Relaxed structures from a DFT study of Ir on Hf's site in HfO2 (P21/c)

They can include metastable forms and reference structures, such as a clean host or a free molecule. Learned potentials proposed many of the starting structures, and made any amorphous part.

A periodic cell (Hf23IrO48, charge -1), relaxed in r2SCAN:
72
Lattice="5.9776 -5.1817 -5.2301 5.9776 5.1817 -5.2301 3.3847 0 10.4407" pbc="T T T"
O 8.467 0.86 -7.024
Hf 10.193 -0.229 -6.762
Hf 7.283 -2.863 -6.311
Hf 7.305 2.407 -6.32
O 9.005 -1.746 -6.021
O 10.859 1.243 -5.376
O 11.315 -1.278 -5.12
O 6.223 -1.213 -5.119
O 6.213 4.019 -5.125
O 7.989 -3.515 -4.415
O 8.042 1.739 -4.429
Hf 9.695 -2.422 -4.151
Hf 9.789 2.79 -4.17
Hf 6.871 0.232 -3.719
Hf 11.981 0.197 -3.73
O 8.582 -0.869 -3.43
O 5.277 -3.888 -2.758
O 10.406 1.322 -2.761
O 5.306 1.337 -2.746
O 5.802 -1.348 -2.517
O 10.892 -1.344 -2.51
O 5.816 3.806 -2.481
O 12.703 0.864 -1.853
O 7.687 -4.252 -1.771
O 2.512 0.854 -1.837
O 7.618 0.864 -1.818
Hf 4.219 -0.23 -1.554
Hf 9.341 -0.219 -1.544
Hf 14.465 -0.169 -1.547
Hf 6.44 -2.8 -1.118
Hf 6.442 2.353 -1.083
O 3.074 -1.748 -0.837
O 8.161 -1.71 -0.814
O 8.155 3.468 -0.822
O 4.876 1.235 -0.131
O 9.983 1.258 -0.14
O 5.383 -1.268 0.09
O 10.477 -1.253 0.105
O 7.181 -3.464 0.785
O 7.199 1.707 0.788
O 12.293 1.71 0.785
Hf 8.908 -2.381 1.063
Hf 8.905 2.816 1.073
Hf 6.014 0.208 1.506
Hf 11.121 0.215 1.518
O 2.729 -0.891 1.781
O 7.733 -0.879 1.795
O 12.825 -0.893 1.817
Ir 0.973 0.096 1.769
O 7.719 4.302 1.787
O 9.591 -3.877 2.4
O 4.456 1.318 2.471
O 9.559 1.336 2.471
O 10.026 -1.353 2.717
O 4.975 -1.349 2.715
O 10.044 3.845 2.7
O 6.775 0.898 3.378
Hf 3.392 -0.237 3.679
Hf 8.474 -0.219 3.688
Hf 5.593 -2.817 4.126
Hf 5.6 2.381 4.114
O 7.243 -1.657 4.419
O 7.299 3.496 4.406
O 8.951 -3.734 4.863
O 4.043 1.258 5.061
O 9.124 1.296 5.078
O 4.489 -1.259 5.321
O 6.356 1.725 5.992
Hf 8.084 -2.423 6.266
Hf 8.074 2.862 6.273
Hf 5.189 0.217 6.704
O 6.882 -0.89 7.007

A periodic cell (Hf23IrO48, charge +1), relaxed in r2SCAN:
72
Lattice="5.9776 -5.1817 -5.2301 5.9776 5.1817 -5.2301 3.3847 0 10.4407" pbc="T T T"
O 8.487 0.875 -7.035
Hf 10.182 -0.221 -6.751
Hf 7.317 -2.817 -6.299
Hf 7.316 2.377 -6.324
O 9.016 -1.745 -6.022
O 10.831 1.276 -5.364
O 6.212 -1.257 -5.106
O 11.326 -1.257 -5.135
O 6.251 3.973 -5.099
O 8.036 -3.501 -4.426
O 8.047 1.718 -4.432
Hf 9.746 2.801 -4.166
Hf 9.752 -2.396 -4.131
Hf 6.874 0.223 -3.702
Hf 11.988 0.207 -3.721
O 8.587 -0.87 -3.429
O 10.428 1.334 -2.755
O 5.309 -3.877 -2.744
O 5.309 1.377 -2.721
O 5.766 -1.329 -2.497
O 10.906 -1.343 -2.514
O 5.838 3.908 -2.546
O 7.596 -4.277 -1.932
O 2.504 0.879 -1.82
O 7.621 0.875 -1.818
O 12.741 0.87 -1.825
Hf 14.448 -0.229 -1.558
Hf 4.213 -0.193 -1.522
Hf 9.337 -0.216 -1.545
Hf 6.426 -2.767 -1.084
Hf 6.461 2.383 -1.09
O 3.056 -1.721 -0.815
O 8.158 -1.723 -0.818
O 8.158 3.498 -0.829
O 4.885 1.259 -0.116
O 9.988 1.26 -0.141
O 5.363 -1.257 0.116
O 10.47 -1.258 0.102
O 7.202 -3.498 0.748
O 7.199 1.72 0.781
O 12.292 1.725 0.791
Hf 8.901 -2.372 1.078
Hf 8.916 2.81 1.068
Hf 6.019 0.226 1.513
Hf 11.121 0.211 1.511
Ir 0.867 0.21 1.58
O 7.713 -0.888 1.801
O 12.835 -0.883 1.815
O 2.53 -0.829 1.758
O 7.724 4.296 1.8
O 9.532 -3.842 2.525
O 4.441 1.331 2.498
O 9.558 1.332 2.477
O 4.854 -1.331 2.708
O 10.041 -1.335 2.72
O 10.039 3.843 2.713
O 6.748 0.859 3.408
Hf 3.378 -0.198 3.693
Hf 8.478 -0.214 3.686
Hf 5.576 -2.814 4.125
Hf 5.585 2.375 4.133
O 7.316 -1.75 4.403
O 7.323 3.446 4.406
O 3.992 1.255 5.102
O 9.126 1.273 5.095
O 9.17 -3.995 5.222
O 4.504 -1.247 5.325
O 6.313 1.733 6.022
Hf 8.019 -2.352 6.306
Hf 8.041 2.826 6.298
Hf 5.145 0.226 6.747
O 6.859 -0.852 7.017

A periodic cell (Hf23IrO48, charge +1, atomic moments summing to 1.9 μB), relaxed in r2SCAN:
72
Lattice="5.9776 -5.1817 -5.2301 5.9776 5.1817 -5.2301 3.3847 0 10.4407" pbc="T T T"
O 8.489 0.887 -7.033
Hf 10.157 -0.243 -6.74
Hf 7.253 -2.82 -6.341
Hf 7.313 2.394 -6.316
O 8.989 -1.755 -5.987
O 10.835 1.264 -5.38
O 11.307 -1.272 -5.121
O 6.214 -1.221 -5.118
O 6.253 4.043 -5.057
O 7.94 -3.566 -4.385
O 8.052 1.713 -4.427
Hf 9.777 2.764 -4.172
Hf 9.757 -2.393 -4.123
Hf 6.866 0.225 -3.703
Hf 11.995 0.204 -3.727
O 8.564 -0.907 -3.418
O 5.354 -3.905 -2.788
O 10.411 1.311 -2.762
O 5.311 1.375 -2.72
O 10.899 -1.355 -2.521
O 5.771 -1.345 -2.506
O 5.864 3.891 -2.502
O 7.632 -4.309 -1.83
O 2.496 0.881 -1.8
O 7.619 0.863 -1.812
O 12.716 0.873 -1.849
Hf 4.207 -0.205 -1.534
Hf 9.34 -0.218 -1.543
Hf 14.452 -0.177 -1.546
Hf 6.426 -2.765 -1.091
Hf 6.465 2.364 -1.073
O 3.053 -1.715 -0.794
O 8.162 -1.733 -0.826
O 8.166 3.48 -0.82
O 4.866 1.248 -0.107
O 9.983 1.259 -0.137
O 5.372 -1.268 0.106
O 10.473 -1.251 0.1
O 7.188 -3.479 0.761
O 7.193 1.718 0.792
O 12.296 1.713 0.784
Hf 8.899 -2.37 1.067
Hf 8.91 2.814 1.086
Hf 6.013 0.217 1.512
Hf 11.119 0.219 1.512
Ir 0.96 0.152 1.703
O 2.581 -0.89 1.804
O 7.717 -0.88 1.799
O 12.828 -0.895 1.841
O 7.724 4.307 1.793
O 9.562 -3.848 2.442
O 4.424 1.312 2.491
O 9.562 1.335 2.48
O 4.886 -1.349 2.709
O 10.025 -1.335 2.715
O 10.035 3.852 2.732
O 6.751 0.887 3.392
Hf 3.426 -0.224 3.732
Hf 8.467 -0.2 3.688
Hf 5.582 -2.822 4.129
Hf 5.6 2.387 4.135
O 7.26 -1.682 4.413
O 7.326 3.482 4.419
O 9.009 -3.807 4.971
O 4.025 1.259 5.088
O 9.124 1.305 5.094
O 4.501 -1.253 5.342
O 6.338 1.734 6.016
Hf 8.045 -2.381 6.267
Hf 8.053 2.843 6.295
Hf 5.17 0.225 6.74
O 6.864 -0.868 7.027

A periodic cell (Hf23IrO48, charge +3, atomic moments summing to 1.8 μB), relaxed in r2SCAN:
72
Lattice="5.9776 -5.1817 -5.2301 5.9776 5.1817 -5.2301 3.3847 0 10.4407" pbc="T T T"
O 8.512 0.895 -7.047
Hf 10.156 -0.246 -6.737
Hf 7.282 -2.773 -6.346
Hf 7.332 2.361 -6.332
O 9 -1.752 -5.99
O 10.829 1.284 -5.383
O 6.211 -1.264 -5.115
O 11.326 -1.258 -5.143
O 6.277 4.026 -5.044
O 7.986 -3.563 -4.408
O 8.055 1.726 -4.419
Hf 9.79 2.746 -4.187
Hf 9.821 -2.368 -4.116
Hf 6.87 0.212 -3.695
Hf 12.009 0.205 -3.729
O 8.568 -0.921 -3.424
O 5.366 -3.888 -2.789
O 10.435 1.306 -2.765
O 5.313 1.384 -2.704
O 5.861 3.942 -2.554
O 10.924 -1.354 -2.525
O 5.75 -1.331 -2.501
O 7.579 -4.315 -1.933
O 2.488 0.896 -1.784
O 7.628 0.86 -1.822
O 12.745 0.881 -1.842
Hf 14.424 -0.225 -1.582
Hf 4.201 -0.183 -1.514
Hf 9.348 -0.221 -1.546
Hf 6.43 -2.729 -1.073
Hf 6.48 2.36 -1.078
O 3.043 -1.699 -0.777
O 8.167 -1.738 -0.826
O 8.157 3.494 -0.839
O 4.864 1.259 -0.095
O 9.991 1.261 -0.145
O 5.373 -1.263 0.113
O 10.474 -1.258 0.095
O 7.212 -3.51 0.727
O 7.195 1.713 0.779
O 12.304 1.713 0.776
Hf 8.897 -2.365 1.076
Hf 8.919 2.791 1.077
Hf 6.013 0.221 1.519
Hf 11.123 0.209 1.497
Ir 0.876 0.221 1.563
O 7.701 -0.895 1.808
O 12.84 -0.895 1.838
O 2.44 -0.821 1.762
O 7.73 4.289 1.795
O 9.52 -3.83 2.529
O 4.398 1.316 2.505
O 9.567 1.324 2.476
O 4.8 -1.336 2.695
O 10.041 -1.321 2.71
O 10.036 3.845 2.744
O 6.736 0.869 3.404
Hf 8.467 -0.196 3.68
Hf 3.406 -0.203 3.753
Hf 5.571 -2.819 4.12
Hf 5.589 2.379 4.145
O 7.299 -1.73 4.405
O 7.349 3.446 4.427
O 4.005 1.253 5.12
O 9.138 1.289 5.101
O 9.159 -3.985 5.207
O 4.501 -1.253 5.34
O 6.308 1.732 6.038
Hf 7.986 -2.316 6.289
Hf 8.014 2.791 6.31
Hf 5.13 0.222 6.77
O 6.84 -0.844 7.037

A periodic cell (Hf23IrO48, charge -3), relaxed in r2SCAN:
72
Lattice="5.9776 -5.1817 -5.2301 5.9776 5.1817 -5.2301 3.3847 0 10.4407" pbc="T T T"
O 8.41 0.772 -6.997
Hf 10.265 -0.197 -6.789
Hf 7.322 2.355 -6.329
Hf 7.383 -2.881 -6.231
O 9.057 -1.698 -6.021
O 10.856 1.232 -5.26
O 6.123 3.7 -5.185
O 6.228 -1.28 -5.106
O 11.403 -1.241 -5.087
O 8.041 1.762 -4.408
O 8.056 -3.231 -4.284
Hf 9.785 2.816 -4.158
Hf 4.688 -2.436 -4.078
Hf 9.795 -2.316 -4.148
Hf 6.88 0.201 -3.734
Hf 12.004 0.235 -3.674
O 8.659 -0.772 -3.438
O 5.332 1.259 -2.772
O 10.419 1.356 -2.699
O 5.058 -3.706 -2.541
O 5.852 -1.313 -2.513
O 10.914 -1.313 -2.483
O 5.628 3.692 -2.424
O 2.665 0.992 -1.963
O 7.613 0.857 -1.804
O 12.732 0.859 -1.791
O 7.595 -4.312 -1.605
Hf 4.23 -0.229 -1.561
Hf 9.325 -0.215 -1.52
Hf 6.416 -2.849 -1.11
Hf 6.425 2.366 -1.11
O 3.126 -1.82 -0.894
O 8.18 3.414 -0.871
O 8.168 -1.72 -0.813
O 9.968 1.246 -0.117
O 4.876 1.26 -0.133
O 10.471 -1.261 0.119
O 5.375 -1.244 0.098
Ir 1.152 0.203 0.625
O 7.184 1.733 0.815
O 12.243 1.741 0.826
O 7.155 -3.4 0.881
Hf 8.909 -2.396 1.082
Hf 8.913 2.815 1.055
Hf 6.006 0.212 1.516
Hf 11.113 0.203 1.536
O 2.705 -0.759 1.63
O 7.739 -0.857 1.78
O 12.809 -0.868 1.773
O 7.764 4.324 1.794
O 9.591 -3.9 2.463
O 9.531 1.339 2.476
O 4.466 1.361 2.48
O 10.013 -1.385 2.722
O 4.93 -1.337 2.697
O 10.098 3.829 2.683
O 6.76 0.852 3.401
Hf 3.24 -0.169 3.599
Hf 8.481 -0.263 3.701
Hf 8.533 4.949 3.718
Hf 5.575 -2.799 4.142
Hf 5.586 2.362 4.121
O 7.276 -1.722 4.409
O 7.246 3.48 4.403
O 8.938 -3.862 5.054
O 9.129 1.186 5.082
O 4.009 1.255 5.085
O 4.486 -1.256 5.308
O 6.334 1.691 5.96
Hf 8.024 2.806 6.342
Hf 5.161 0.209 6.709
O 6.88 -0.887 7

A periodic cell (Hf23IrO48, charge -2, atomic moments summing to 1 μB), relaxed in r2SCAN:
72
Lattice="5.9776 -5.1817 -5.2301 5.9776 5.1817 -5.2301 3.3847 0 10.4407" pbc="T T T"
O 8.424 0.785 -7.012
Hf 10.269 -0.198 -6.802
Hf 7.364 -2.821 -6.288
Hf 7.32 2.327 -6.339
O 9.047 -1.697 -6.024
O 10.85 1.236 -5.273
O 6.172 3.769 -5.168
O 6.229 -1.277 -5.116
O 11.39 -1.24 -5.096
O 8.042 1.747 -4.415
O 8.065 -3.284 -4.328
Hf 9.782 2.811 -4.157
Hf 4.679 -2.429 -4.088
Hf 9.828 -2.317 -4.146
Hf 6.883 0.195 -3.728
Hf 11.994 0.244 -3.688
O 8.647 -0.816 -3.435
O 5.322 1.255 -2.773
O 10.415 1.35 -2.706
O 5.071 -3.711 -2.56
O 5.847 -1.318 -2.52
O 10.923 -1.318 -2.495
O 5.637 3.691 -2.434
O 2.62 0.957 -1.907
O 7.615 0.852 -1.812
O 12.726 0.856 -1.794
O 7.602 -4.307 -1.61
Hf 4.239 -0.232 -1.558
Hf 9.328 -0.218 -1.524
Hf 14.463 -0.234 -1.549
Hf 6.418 -2.844 -1.111
Hf 6.434 2.36 -1.113
O 3.083 -1.782 -0.865
O 8.18 3.411 -0.865
O 8.168 -1.718 -0.81
O 9.968 1.248 -0.121
O 4.869 1.261 -0.131
O 10.478 -1.26 0.11
O 5.366 -1.245 0.094
Ir 1.164 0.202 0.734
O 7.175 1.734 0.817
O 12.253 1.74 0.815
O 7.153 -3.395 0.88
Hf 8.902 -2.388 1.073
Hf 8.906 2.806 1.054
Hf 6.001 0.209 1.518
Hf 11.118 0.206 1.517
O 2.71 -0.768 1.673
O 7.74 -0.851 1.783
O 12.818 -0.87 1.762
O 7.755 4.33 1.782
O 9.587 -3.885 2.476
O 9.536 1.333 2.472
O 4.462 1.365 2.485
O 10.025 -1.375 2.719
O 4.929 -1.337 2.701
O 10.072 3.833 2.701
O 6.752 0.849 3.411
Hf 3.252 -0.17 3.631
Hf 8.469 -0.252 3.694
Hf 5.567 -2.794 4.138
Hf 5.584 2.361 4.128
O 7.285 -1.731 4.403
O 7.28 3.456 4.399
O 8.992 -3.883 5.052
O 9.129 1.208 5.08
O 4.016 1.256 5.097
O 4.488 -1.258 5.321
O 6.334 1.701 5.987
Hf 8.034 2.8 6.338
Hf 5.159 0.206 6.717
O 6.874 -0.889 7.008

A periodic cell (Hf23IrO48, atomic moments summing to 1 μB), relaxed in r2SCAN:
72
Lattice="5.9776 -5.1817 -5.2301 5.9776 5.1817 -5.2301 3.3847 0 10.4407" pbc="T T T"
O 8.474 0.871 -7.02
Hf 10.176 -0.228 -6.746
Hf 7.28 -2.843 -6.308
Hf 7.305 2.399 -6.314
O 9.002 -1.751 -6.015
O 10.837 1.26 -5.365
O 11.312 -1.269 -5.123
O 6.218 -1.225 -5.113
O 6.233 4.017 -5.097
O 7.994 -3.522 -4.413
O 8.037 1.737 -4.419
Hf 9.769 2.79 -4.162
Hf 9.708 -2.413 -4.139
Hf 6.867 0.229 -3.705
Hf 11.981 0.201 -3.723
O 8.58 -0.867 -3.428
O 5.312 -3.901 -2.753
O 10.41 1.328 -2.752
O 5.304 1.361 -2.727
O 5.784 -1.344 -2.507
O 10.894 -1.343 -2.51
O 5.838 3.856 -2.506
O 7.65 -4.273 -1.847
O 2.504 0.866 -1.821
O 7.614 0.868 -1.809
O 12.714 0.871 -1.842
Hf 4.214 -0.212 -1.538
Hf 9.334 -0.215 -1.541
Hf 14.457 -0.182 -1.544
Hf 6.43 -2.783 -1.097
Hf 6.452 2.37 -1.078
O 3.059 -1.729 -0.813
O 8.16 -1.723 -0.819
O 8.16 3.485 -0.818
O 4.879 1.246 -0.118
O 9.983 1.258 -0.133
O 5.371 -1.264 0.105
O 10.472 -1.253 0.107
O 7.189 -3.482 0.765
O 7.196 1.718 0.794
O 12.291 1.718 0.795
Hf 8.901 -2.375 1.072
Hf 8.907 2.818 1.078
Hf 6.014 0.218 1.512
Hf 11.117 0.217 1.521
Ir 0.938 0.135 1.702
O 2.63 -0.864 1.793
O 7.721 -0.88 1.799
O 12.829 -0.884 1.824
O 7.718 4.306 1.795
O 9.566 -3.856 2.447
O 4.446 1.324 2.489
O 9.556 1.34 2.482
O 4.911 -1.34 2.717
O 10.029 -1.341 2.72
O 10.039 3.851 2.716
O 6.758 0.884 3.396
Hf 3.407 -0.218 3.706
Hf 8.471 -0.212 3.692
Hf 5.584 -2.816 4.133
Hf 5.596 2.386 4.127
O 7.268 -1.692 4.412
O 7.312 3.483 4.412
O 9.006 -3.816 4.981
O 4.02 1.26 5.084
O 9.119 1.292 5.092
O 4.499 -1.252 5.332
O 6.336 1.736 6.012
Hf 8.06 -2.396 6.279
Hf 8.057 2.848 6.29
Hf 5.174 0.223 6.73
O 6.874 -0.871 7.016

A periodic cell (Hf23IrO48, charge +2, atomic moments summing to 0.9 μB), relaxed in r2SCAN:
72
Lattice="5.9776 -5.1817 -5.2301 5.9776 5.1817 -5.2301 3.3847 0 10.4407" pbc="T T T"
O 8.499 0.886 -7.046
Hf 10.17 -0.23 -6.751
Hf 7.294 -2.785 -6.336
Hf 7.324 2.372 -6.322
O 9.01 -1.752 -6.005
O 10.829 1.279 -5.371
O 6.213 -1.263 -5.114
O 11.327 -1.256 -5.136
O 6.272 3.987 -5.071
O 7.997 -3.533 -4.412
O 8.058 1.7 -4.435
Hf 9.759 2.769 -4.177
Hf 9.803 -2.374 -4.123
Hf 6.872 0.217 -3.701
Hf 12.004 0.211 -3.722
O 8.572 -0.912 -3.424
O 5.337 -3.885 -2.766
O 10.432 1.32 -2.759
O 5.313 1.384 -2.715
O 5.758 -1.332 -2.501
O 10.917 -1.346 -2.522
O 5.851 3.932 -2.55
O 7.583 -4.3 -1.93
O 2.494 0.886 -1.793
O 7.626 0.869 -1.823
O 12.748 0.878 -1.832
Hf 14.444 -0.227 -1.562
Hf 4.209 -0.187 -1.519
Hf 9.342 -0.219 -1.545
Hf 6.422 -2.748 -1.077
Hf 6.471 2.379 -1.091
O 3.055 -1.714 -0.8
O 8.161 -1.732 -0.824
O 8.161 3.498 -0.837
O 4.87 1.261 -0.105
O 9.987 1.26 -0.144
O 5.367 -1.259 0.113
O 10.47 -1.257 0.095
O 7.207 -3.499 0.739
O 7.195 1.722 0.776
O 12.295 1.721 0.782
Hf 8.899 -2.368 1.074
Hf 8.918 2.804 1.07
Hf 6.018 0.224 1.513
Hf 11.122 0.213 1.503
Ir 0.893 0.232 1.571
O 7.708 -0.888 1.801
O 12.83 -0.891 1.825
O 2.483 -0.842 1.764
O 7.731 4.296 1.8
O 9.529 -3.832 2.522
O 4.426 1.329 2.5
O 9.56 1.332 2.477
O 4.829 -1.334 2.697
O 10.04 -1.325 2.711
O 10.039 3.845 2.725
O 6.742 0.862 3.406
Hf 3.395 -0.199 3.715
Hf 8.471 -0.202 3.682
Hf 5.573 -2.817 4.122
Hf 5.59 2.378 4.142
O 7.308 -1.739 4.405
O 7.336 3.447 4.413
O 3.999 1.254 5.108
O 9.129 1.278 5.098
O 9.176 -3.99 5.213
O 4.504 -1.247 5.329
O 6.313 1.734 6.031
Hf 8 -2.339 6.296
Hf 8.036 2.82 6.303
Hf 5.139 0.227 6.756
O 6.851 -0.846 7.025

A periodic cell (Hf23IrO48, charge +2, atomic moments summing to 2.8 μB), relaxed in r2SCAN:
72
Lattice="5.9776 -5.1817 -5.2301 5.9776 5.1817 -5.2301 3.3847 0 10.4407" pbc="T T T"
O 8.499 0.889 -7.036
Hf 10.137 -0.266 -6.725
Hf 7.335 2.374 -6.334
O 8.975 -1.763 -5.97
O 10.835 1.266 -5.401
O 11.304 -1.277 -5.126
O 6.215 -1.199 -5.132
O 6.258 4.153 -4.988
O 7.908 -3.628 -4.378
O 8.049 1.736 -4.418
Hf 9.802 2.737 -4.184
Hf 9.779 -2.388 -4.124
Hf 6.868 0.224 -3.702
Hf 12.004 0.199 -3.737
O 8.56 -0.922 -3.423
O 5.399 -3.934 -2.838
O 10.407 1.296 -2.776
O 5.313 1.374 -2.715
O 5.766 -1.354 -2.516
O 10.91 -1.363 -2.531
O 5.882 3.893 -2.488
O 12.702 0.877 -1.864
O 7.628 -4.346 -1.816
O 7.62 0.845 -1.809
O 2.489 0.889 -1.795
Hf 14.44 -0.139 -1.558
Hf 4.199 -0.201 -1.539
Hf 9.35 -0.219 -1.549
Hf 6.43 -2.743 -1.089
Hf 6.479 2.342 -1.062
O 8.173 -1.752 -0.844
O 3.043 -1.699 -0.773
O 8.171 3.474 -0.82
O 4.862 1.243 -0.101
O 9.987 1.26 -0.141
O 5.379 -1.275 0.1
O 10.479 -1.251 0.09
O 7.187 -3.477 0.749
O 7.191 1.717 0.796
O 12.307 1.706 0.778
Hf 8.898 -2.367 1.058
Hf 8.909 2.808 1.098
Hf 6.009 0.214 1.512
Hf 11.121 0.217 1.496
Ir 0.967 0.127 1.728
O 2.56 -0.886 1.819
O 7.714 -0.878 1.794
O 7.731 4.314 1.788
O 12.837 -0.902 1.857
O 9.564 -3.846 2.418
O 4.393 1.298 2.488
O 9.575 1.329 2.473
O 4.872 -1.354 2.704
O 10.025 -1.328 2.701
O 10.029 3.857 2.767
O 6.746 0.901 3.382
Hf 8.461 -0.187 3.679
Hf 3.456 -0.233 3.771
Hf 5.581 -2.822 4.13
Hf 10.612 -2.805 4.069
Hf 5.612 2.399 4.133
O 7.235 -1.647 4.416
O 7.356 3.492 4.434
O 8.978 -3.74 4.908
O 4.047 1.259 5.086
O 9.134 1.336 5.088
O 4.499 -1.259 5.357
O 6.34 1.739 6.02
Hf 8.043 -2.366 6.237
Hf 8.033 2.818 6.299
Hf 5.171 0.221 6.749
O 6.86 -0.866 7.033

A periodic cell (Hf23IrO48, charge -3), relaxed in r2SCAN:
72
Lattice="5.9776 -5.1817 -5.2301 5.9776 5.1817 -5.2301 3.3847 0 10.4407" pbc="T T T"
O 8.406 0.824 -7.025
Hf 10.195 -0.235 -6.747
Hf 7.329 -2.857 -6.253
Hf 7.28 2.395 -6.308
O 8.962 -1.657 -5.966
O 10.883 1.203 -5.295
O 6.133 3.811 -5.267
O 11.339 -1.286 -5.061
O 6.223 -1.217 -5.14
O 8.06 1.674 -4.464
Hf 9.778 -2.378 -4.153
Hf 9.754 2.807 -4.144
Hf 6.854 0.215 -3.722
Hf 11.991 0.227 -3.698
Ir 6.738 -3.969 -3.612
O 8.565 -0.923 -3.394
O 5.312 1.303 -2.782
O 10.421 1.335 -2.721
O 4.965 -3.766 -2.541
O 10.887 -1.322 -2.478
O 5.759 -1.232 -2.467
O 5.61 3.721 -2.401
O 2.538 0.945 -1.947
O 7.654 0.917 -1.855
O 7.677 -4.195 -1.816
O 12.757 0.899 -1.833
Hf 4.186 -0.193 -1.532
Hf 9.324 -0.222 -1.527
Hf 6.399 -2.787 -1.137
Hf 6.441 2.375 -1.121
O 3.038 -1.72 -0.821
O 8.117 -1.658 -0.777
O 8.109 3.514 -0.756
O 4.95 1.255 -0.163
O 9.973 1.265 -0.134
O 5.339 -1.256 0.119
O 10.447 -1.251 0.115
O 2.435 1.427 0.532
O 7.206 -3.485 0.782
O 7.222 1.694 0.793
O 12.279 1.722 0.787
Hf 8.904 -2.387 1.075
Hf 8.909 2.817 1.064
Hf 6.026 0.207 1.509
Hf 11.122 0.221 1.531
O 7.732 -0.886 1.805
O 12.786 -0.886 1.796
O 7.71 4.275 1.834
O 2.688 -1.025 1.908
O 9.55 -3.88 2.463
O 4.48 1.33 2.473
O 9.526 1.345 2.478
O 10.03 -1.364 2.714
O 5.042 -1.329 2.735
O 10.07 3.853 2.653
O 6.785 0.896 3.39
Hf 3.313 -0.253 3.603
Hf 8.489 -0.228 3.691
Hf 8.499 4.925 3.7
Hf 5.596 -2.801 4.134
Hf 5.582 2.366 4.128
O 7.285 -1.688 4.426
O 7.192 3.541 4.425
O 9.056 -3.861 5.03
O 9.104 1.235 5.089
O 4.01 1.276 5.088
O 4.481 -1.256 5.293
O 6.352 1.714 5.969
Hf 8.064 -2.374 6.324
Hf 8.08 2.869 6.301
Hf 5.154 0.235 6.69
O 6.848 -0.866 7.018

A periodic cell (Hf47IrO96, charge -1), relaxed in r2SCAN:
144
Lattice="-4.249 10.3634 -5.2171 -4.249 -10.3634 -5.2171 -6.8419 0 10.4537" pbc="T T T"
Ir -7.521 0.1 -8.646
O -8.662 -1.373 -7.684
O -6.849 -4.295 -7.029
O -6.799 0.936 -6.954
Hf -10.244 -0.206 -6.747
Hf -8.025 -2.821 -6.287
Hf -8.044 2.396 -6.307
O -6.319 -1.709 -6.011
O -6.327 3.49 -6.004
O -4.666 -8.918 -5.544
O -4.493 -3.906 -5.336
O -9.603 1.266 -5.331
O -4.484 1.265 -5.331
O -4.486 6.466 -5.333
O -9.118 -1.25 -5.092
O -7.283 -3.462 -4.396
O -7.303 1.737 -4.4
O -7.284 6.914 -4.407
Hf -5.542 -7.597 -4.153
Hf -10.684 -2.375 -4.127
Hf -5.57 -2.368 -4.126
Hf -5.582 2.818 -4.129
Hf -5.548 8.039 -4.142
Hf -8.455 -4.976 -3.682
Hf -3.358 -4.959 -3.692
Hf -8.47 0.224 -3.686
Hf -3.357 0.227 -3.689
Hf -8.465 5.416 -3.687
Hf -3.352 5.414 -3.691
O -6.749 -6.062 -3.4
O -11.851 -0.873 -3.407
O -6.752 -0.863 -3.41
O -6.758 4.319 -3.403
O -4.945 -9.052 -2.735
O -10.033 -3.849 -2.716
O -4.923 -3.845 -2.721
O -10.039 1.337 -2.715
O -4.947 1.342 -2.729
O -4.924 6.522 -2.719
O -4.435 -6.516 -2.487
O -9.547 -1.338 -2.482
O -4.444 -1.33 -2.489
O -9.554 3.847 -2.473
O -4.45 3.859 -2.492
O -7.723 -4.316 -1.792
O -2.609 -4.299 -1.798
O -12.834 0.857 -1.802
O -7.735 0.867 -1.788
O -2.648 0.877 -1.816
O -7.729 6.054 -1.793
Hf -6.006 -5.399 -1.524
Hf -11.123 -0.222 -1.508
Hf -6.011 -0.211 -1.518
Hf -6.011 4.972 -1.518
Hf -8.895 -2.81 -1.076
Hf -3.777 -2.799 -1.072
Hf -8.911 2.375 -1.065
Hf -3.791 2.387 -1.078
Hf -8.901 7.555 -1.068
O -7.183 -6.896 -0.79
O -12.27 -1.742 -0.803
O -7.177 -1.728 -0.8
O -2.076 -1.697 -0.8
O -7.192 3.466 -0.795
O -2.131 3.527 -0.79
O -7.179 8.641 -0.799
O -10.455 -3.941 -0.108
O -5.352 -3.918 -0.108
O -10.469 1.245 -0.1
O -5.369 1.26 -0.114
O -10.47 6.432 -0.098
O -5.348 6.437 -0.108
O -9.981 -6.442 0.131
O -4.875 -6.426 0.127
O -9.961 -1.263 0.126
O -4.872 -1.25 0.124
O -10 3.912 0.141
O -4.891 3.932 0.129
O -8.148 -8.641 0.806
O -8.155 -3.469 0.822
O -13.271 -3.446 0.825
O -13.327 1.666 0.85
O -8.159 1.719 0.818
O -3.059 1.725 0.804
O -8.158 6.898 0.82
Hf -6.436 -7.552 1.096
Hf -11.527 -2.393 1.092
Hf -6.438 -2.376 1.096
Hf -11.623 2.765 1.114
Hf -6.446 2.809 1.093
Hf -9.33 -4.98 1.547
Hf -9.333 0.213 1.537
Hf -4.215 0.223 1.528
Hf -9.349 5.393 1.543
O -7.619 -6.066 1.835
O -12.613 -0.889 1.818
O -7.606 -0.866 1.808
O -2.506 -0.872 1.825
O -12.737 4.318 1.838
O -7.624 4.312 1.816
O -10.886 -3.859 2.512
O -5.792 -3.848 2.508
O -10.888 1.324 2.52
O -5.783 1.336 2.492
O -10.905 6.524 2.512
O -10.425 -6.536 2.747
O -5.3 -1.338 2.735
O -5.307 3.847 2.734
O -10.414 9.033 2.737
O -10.368 -1.346 2.751
O -10.43 3.845 2.753
O -8.586 -4.327 3.439
O -8.583 0.871 3.43
O -3.476 0.87 3.424
O -8.6 6.053 3.435
Hf -11.983 -5.409 3.721
Hf -6.877 -5.421 3.73
Hf -11.954 -0.234 3.716
Hf -6.867 -0.217 3.7
Hf -11.983 4.979 3.719
Hf -6.878 4.969 3.702
Hf -9.762 2.379 4.149
Hf -4.648 2.375 4.138
Hf -9.791 -8.048 4.177
Hf -9.752 -2.815 4.151
Hf -9.765 7.59 4.158
O -8.036 -1.724 4.427
O -8.042 3.46 4.423
O -8.068 -6.917 4.459
O -6.209 1.256 5.088
O -5.733 -1.259 5.344
O -10.855 -6.404 5.358
O -10.841 -1.254 5.351
O -10.85 3.94 5.357
O -10.866 9.198 5.353
O -9.019 -3.458 6.045
O -9.019 1.729 6.04
Hf -7.305 -2.362 6.329
Hf -7.297 2.807 6.317
Hf -5.071 0.216 6.739
O -8.484 -0.861 7.034
O -8.479 4.313 7.035
O -6.628 1.311 7.665
Hf -7.731 -0.171 8.944
